Relaxed structures: In5P2Sb3

Biaxial strain was applied to In5P2Sb3 in the (11-20) plane. Positive strain is tensile. Indices refer to the conventional cell of the ordered crystal (R3m). On the cubic axes of the simpler crystal in which P and Sb aren't told apart, (11-20) is of the type {110}. The atoms and the rest of the lattice relaxed, so that the only stress is the imposed one.

In5P2Sb3 (R3m), -0.75% biaxial strain in the (11-20) plane, relaxed in PBEsol (VASP):
{"group": "Cm", "cell": {"a": 7.613, "b": 4.454, "c": 18.174, "beta": 98.03}, "sites": [["In", "2a", 0.0034, 0, 0.0072], ["In", "2a", 0.0996, 0.5, 0.7936], ["In", "2a", 0.1941, 0, 0.5793], ["In", "2a", 0.2999, 0.5, 0.3997], ["In", "2a", 0.407, 0, 0.2206], ["P", "2a", 0.3471, 0.5, 0.5416], ["P", "2a", 0.4526, 0, 0.3613], ["Sb", "2a", 0.0523, 0, 0.162], ["Sb", "2a", 0.1487, 0.5, 0.9488], ["Sb", "2a", 0.2452, 0, 0.7359]]}

In5P2Sb3 (R3m), -1.5% biaxial strain in the (11-20) plane, relaxed in PBEsol (VASP):
{"group": "Cm", "cell": {"a": 7.555, "b": 4.482, "c": 18.037, "beta": 98.03}, "sites": [["In", "2a", 0.0046, 0, 0.0069], ["In", "2a", 0.1014, 0.5, 0.7933], ["In", "2a", 0.1952, 0, 0.5791], ["In", "2a", 0.2996, 0.5, 0.3995], ["In", "2a", 0.407, 0, 0.2203], ["P", "2a", 0.3472, 0.5, 0.542], ["P", "2a", 0.4513, 0, 0.3616], ["Sb", "2a", 0.0505, 0, 0.1622], ["Sb", "2a", 0.1481, 0.5, 0.949], ["Sb", "2a", 0.2452, 0, 0.736]]}

In5P2Sb3 (R3m), -2.25% biaxial strain in the (11-20) plane, relaxed in PBEsol (VASP):
{"group": "Cm", "cell": {"a": 7.498, "b": 4.51, "c": 17.9, "beta": 98.03}, "sites": [["In", "2a", 0.0058, 0, 0.0067], ["In", "2a", 0.1032, 0.5, 0.793], ["In", "2a", 0.1968, 0, 0.5787], ["In", "2a", 0.2993, 0.5, 0.3992], ["In", "2a", 0.4067, 0, 0.2202], ["P", "2a", 0.3476, 0.5, 0.5423], ["P", "2a", 0.4499, 0, 0.3621], ["Sb", "2a", 0.0482, 0, 0.1625], ["Sb", "2a", 0.1473, 0.5, 0.9492], ["Sb", "2a", 0.2451, 0, 0.7361]]}

In5P2Sb3 (R3m), -2.25% biaxial strain in the (11-20) plane, other dimensions held, relaxed in PBEsol (VASP):
{"group": "Cm", "cell": {"a": 7.498, "b": 4.428, "c": 17.9, "beta": 98.03}, "sites": [["In", "2a", 0.0045, 0, 0.0071], ["In", "2a", 0.1012, 0.5, 0.7933], ["In", "2a", 0.1949, 0, 0.5787], ["In", "2a", 0.2997, 0.5, 0.3994], ["In", "2a", 0.4067, 0, 0.2207], ["P", "2a", 0.3472, 0.5, 0.5421], ["P", "2a", 0.4517, 0, 0.3621], ["Sb", "2a", 0.0505, 0, 0.1622], ["Sb", "2a", 0.1482, 0.5, 0.9488], ["Sb", "2a", 0.2452, 0, 0.7355]]}
